Trigonal ScHBrI from first principles

ScHBrI was derived from YHBrI (P-3m1) by replacing Y by Lu, then rearranging the Br and I atoms into a pattern of space group P3m1, then replacing Lu by Sc.

Method
r2SCAN+D3(BJ): meta-GGA DFT (VASP), gave the structure
HSE06+D3(BJ): hybrid DFT (VASP), at the r2SCAN+D3(BJ) geometry
rev-vdW-DF2: plane-wave DFT (VASP), relaxed for itself

Computing times, on virtual CPUs of a shared Intel Xeon server
Method | k-points | One run
r2SCAN+D3(BJ) (VASP) | 10×10×1 | not given
r2SCAN+D3(BJ) (GPAW) | 10×10×1 | 9.5 min on 8 CPUs
rev-vdW-DF2 (VASP) | 10×10×1 | not given
HSE06+D3(BJ) (VASP) | 6×6×1 | not given
One run is the wall time to compute the 16-atom cell from scratch, at fixed geometry with those k-points, plus any analysis of its bands, orbitals and charges, which differs between methods.

Spin-orbit coupling is left out of the properties listed below, though the crystal holds I. The formation energy's elemental references include the Br2 molecule and the I2 molecule.

Structure
The crystal is trigonal (P3m1). Its primitive cell in extended XYZ format, in Å:
16
Lattice="3.7031 0 0 -1.8515 3.207 0 0 0 28.9986" pbc="T T T"
H 0 2.138 3.375
H 0 2.138 18.225
H 1.852 1.069 10.976
H 1.852 1.069 25.479
Br 0 2.138 12.818
Br 0 2.138 27.322
Br 1.852 1.069 1.534
Br 1.852 1.069 20.067
I 1.852 1.069 16.222
I 0 2.138 8.973
I 0 2.138 23.476
I 1.852 1.069 5.377
Sc 0 0 3.319
Sc 0 0 18.273
Sc 0 0 11.024
Sc 0 0 25.528

Properties
Property | r2SCAN+D3(BJ) | HSE06+D3(BJ) | rev-vdW-DF2
Band gap (eV) | 2.34 | 2.98 | 2.00
Formation energy (eV/atom) | −1.488 | n/a | −1.397
Volume per atom (Å³) | 21.52 | n/a | 21.35
Harmonic-mean electron mass (m_e) | 2.376 | n/a | n/a
Harmonic-mean hole mass (m_e) | 1.25 | n/a | n/a

In r2SCAN+D3(BJ) the gap is indirect; the conduction edge is mainly Sc d.